Relaxed structures: Al6As5Sb

Hydrostatic pressure was applied to Al6As5Sb. The atoms and the lattice relaxed at each pressure.

Al6As5Sb (P-4m2), relaxed in PBEsol (VASP):
{"group": "P-4m2", "cell": {"a": 4.079, "c": 17.248}, "sites": [["Al", "2g", 0, 0.5, 0.0948], ["Al", "2g", 0, 0.5, 0.419], ["Al", "2g", 0, 0.5, 0.7429], ["As", "1d", 0, 0, 0.5], ["As", "2e", 0, 0, 0.176], ["As", "2f", 0.5, 0.5, 0.338], ["Sb", "1b", 0.5, 0.5, 0]]}

Al6As5Sb (P-4m2), relaxed in r2SCAN+rVV10 (VASP):
{"group": "P-4m2", "cell": {"a": 4.068, "c": 17.22}, "sites": [["Al", "2g", 0, 0.5, 0.095], ["Al", "2g", 0, 0.5, 0.4191], ["Al", "2g", 0, 0.5, 0.7428], ["As", "1d", 0, 0, 0.5], ["As", "2e", 0, 0, 0.1762], ["As", "2f", 0.5, 0.5, 0.3381], ["Sb", "1b", 0.5, 0.5, 0]]}

Al6As5Sb (P-4m2), relaxed in TM (VASP):
{"group": "P-4m2", "cell": {"a": 4.061, "c": 17.179}, "sites": [["Al", "2g", 0, 0.5, 0.0951], ["Al", "2g", 0, 0.5, 0.4191], ["Al", "2g", 0, 0.5, 0.7427], ["As", "1d", 0, 0, 0.5], ["As", "2e", 0, 0, 0.1763], ["As", "2f", 0.5, 0.5, 0.3382], ["Sb", "1b", 0.5, 0.5, 0]]}

Al6As5Sb (P-4m2), at 1 GPa, relaxed in r2SCAN (VASP):
{"group": "P-4m2", "cell": {"a": 4.058, "c": 17.18}, "sites": [["Al", "2g", 0, 0.5, 0.095], ["Al", "2g", 0, 0.5, 0.4191], ["Al", "2g", 0, 0.5, 0.7428], ["As", "1d", 0, 0, 0.5], ["As", "2e", 0, 0, 0.1762], ["As", "2f", 0.5, 0.5, 0.3381], ["Sb", "1b", 0.5, 0.5, 0]]}

Al6As5Sb (P-4m2), at 1 GPa, relaxed in PBEsol (VASP):
{"group": "P-4m2", "cell": {"a": 4.06, "c": 17.166}, "sites": [["Al", "2g", 0, 0.5, 0.0949], ["Al", "2g", 0, 0.5, 0.419], ["Al", "2g", 0, 0.5, 0.7429], ["As", "1d", 0, 0, 0.5], ["As", "2e", 0, 0, 0.1761], ["As", "2f", 0.5, 0.5, 0.338], ["Sb", "1b", 0.5, 0.5, 0]]}

Al6As5Sb (P-4m2), at 1 GPa, relaxed in TM (VASP):
{"group": "P-4m2", "cell": {"a": 4.043, "c": 17.101}, "sites": [["Al", "2g", 0, 0.5, 0.0952], ["Al", "2g", 0, 0.5, 0.4191], ["Al", "2g", 0, 0.5, 0.7427], ["As", "1d", 0, 0, 0.5], ["As", "2e", 0, 0, 0.1763], ["As", "2f", 0.5, 0.5, 0.3382], ["Sb", "1b", 0.5, 0.5, 0]]}

Al6As5Sb (P-4m2), at 2 GPa, relaxed in r2SCAN (VASP):
{"group": "P-4m2", "cell": {"a": 4.041, "c": 17.106}, "sites": [["Al", "2g", 0, 0.5, 0.095], ["Al", "2g", 0, 0.5, 0.4191], ["Al", "2g", 0, 0.5, 0.7428], ["As", "1d", 0, 0, 0.5], ["As", "2e", 0, 0, 0.1762], ["As", "2f", 0.5, 0.5, 0.3381], ["Sb", "1b", 0.5, 0.5, 0]]}

Al6As5Sb (P-4m2), at 2 GPa, relaxed in PBEsol (VASP):
{"group": "P-4m2", "cell": {"a": 4.042, "c": 17.087}, "sites": [["Al", "2g", 0, 0.5, 0.0949], ["Al", "2g", 0, 0.5, 0.419], ["Al", "2g", 0, 0.5, 0.7428], ["As", "1d", 0, 0, 0.5], ["As", "2e", 0, 0, 0.1761], ["As", "2f", 0.5, 0.5, 0.3381], ["Sb", "1b", 0.5, 0.5, 0]]}

Al6As5Sb (P-4m2), at 2 GPa, relaxed in TM (VASP):
{"group": "P-4m2", "cell": {"a": 4.026, "c": 17.028}, "sites": [["Al", "2g", 0, 0.5, 0.0953], ["Al", "2g", 0, 0.5, 0.4191], ["Al", "2g", 0, 0.5, 0.7427], ["As", "1d", 0, 0, 0.5], ["As", "2e", 0, 0, 0.1764], ["As", "2f", 0.5, 0.5, 0.3382], ["Sb", "1b", 0.5, 0.5, 0]]}

Al6As5Sb (P-4m2), at 3 GPa, relaxed in r2SCAN (VASP):
{"group": "P-4m2", "cell": {"a": 4.025, "c": 17.035}, "sites": [["Al", "2g", 0, 0.5, 0.0951], ["Al", "2g", 0, 0.5, 0.4191], ["Al", "2g", 0, 0.5, 0.7427], ["As", "1d", 0, 0, 0.5], ["As", "2e", 0, 0, 0.1763], ["As", "2f", 0.5, 0.5, 0.3381], ["Sb", "1b", 0.5, 0.5, 0]]}

Al6As5Sb (P-4m2), at 3 GPa, relaxed in PBEsol (VASP):
{"group": "P-4m2", "cell": {"a": 4.026, "c": 17.012}, "sites": [["Al", "2g", 0, 0.5, 0.095], ["Al", "2g", 0, 0.5, 0.419], ["Al", "2g", 0, 0.5, 0.7428], ["As", "1d", 0, 0, 0.5], ["As", "2e", 0, 0, 0.1762], ["As", "2f", 0.5, 0.5, 0.3381], ["Sb", "1b", 0.5, 0.5, 0]]}

Al6As5Sb (P-4m2), at 3 GPa, relaxed in r2SCAN+rVV10 (VASP):
{"group": "P-4m2", "cell": {"a": 4.018, "c": 17.0}, "sites": [["Al", "2g", 0, 0.5, 0.0952], ["Al", "2g", 0, 0.5, 0.4191], ["Al", "2g", 0, 0.5, 0.7427], ["As", "1d", 0, 0, 0.5], ["As", "2e", 0, 0, 0.1763], ["As", "2f", 0.5, 0.5, 0.3382], ["Sb", "1b", 0.5, 0.5, 0]]}

Al6As5Sb (P-4m2), at 3 GPa, relaxed in TM (VASP):
{"group": "P-4m2", "cell": {"a": 4.01, "c": 16.958}, "sites": [["Al", "2g", 0, 0.5, 0.0953], ["Al", "2g", 0, 0.5, 0.4191], ["Al", "2g", 0, 0.5, 0.7426], ["As", "1d", 0, 0, 0.5], ["As", "2e", 0, 0, 0.1764], ["As", "2f", 0.5, 0.5, 0.3382], ["Sb", "1b", 0.5, 0.5, 0]]}
